Relaxed structures: Ti2AgCu

Shear strain was applied to Ti2AgCu between [001] and [100]. The strain is the decrease of the right angle between them, in hundredths of a radian. Only the atoms relaxed in the strained cells.

Ti2AgCu (P4mm), +1.12% shear strain between [001] and [100], relaxed in PBEsol (GPAW):
{"group": "Pm", "cell": {"a": 3.158, "b": 3.157, "c": 6.071, "beta": 90.64}, "sites": [["Ag", "1b", 0.5009, 0.5, 0.8888], ["Cu", "1a", 0.9997, 0, 0.1313], ["Ti", "1a", 0.0005, 0, 0.6251], ["Ti", "1b", 0.4989, 0.5, 0.3549]]}

Ti2AgCu (P4mm), +2.25% shear strain between [001] and [100], relaxed in PBEsol (GPAW):
{"group": "Pm", "cell": {"a": 3.158, "b": 3.157, "c": 6.071, "beta": 91.29}, "sites": [["Ag", "1b", 0.5017, 0.5, 0.8888], ["Cu", "1a", 0.9993, 0, 0.1313], ["Ti", "1a", 0.001, 0, 0.6251], ["Ti", "1b", 0.4979, 0.5, 0.3549]]}

Ti2AgCu (P4mm), +3.38% shear strain between [001] and [100], relaxed in PBEsol (GPAW):
{"group": "Pm", "cell": {"a": 3.158, "b": 3.157, "c": 6.071, "beta": 91.94}, "sites": [["Ag", "1b", 0.5026, 0.5, 0.8887], ["Cu", "1a", 0.999, 0, 0.1314], ["Ti", "1a", 0.0015, 0, 0.6251], ["Ti", "1b", 0.4968, 0.5, 0.3549]]}
